Relaxed structures: BaLa3Te4

In BaLa3Te4, a fraction x of the Te atoms was replaced by S. Every composition used one cell of 16 atoms with 8 of these sites, and the atoms and the lattice relaxed.

BaLa3Te4 (Cmmm), relaxed in PBEsol (VASP):
{"group": "Cmmm", "cell": {"a": 9.238, "b": 13.003, "c": 4.575}, "sites": [["Ba", "2a", 0, 0, 0], ["La", "2b", 0, 0.5, 0], ["La", "4f", 0.25, 0.25, 0.5], ["Te", "4h", 0.2386, 0.5, 0.5], ["Te", "4i", 0, 0.2553, 0]]}

BaLa3S4 (Cmmm), relaxed in PBEsol (VASP):
{"group": "Cmmm", "cell": {"a": 8.394, "b": 11.825, "c": 4.163}, "sites": [["Ba", "2a", 0, 0, 0], ["La", "2b", 0, 0.5, 0], ["La", "4f", 0.25, 0.25, 0.5], ["S", "4h", 0.2357, 0.5, 0.5], ["S", "4i", 0, 0.2564, 0]]}
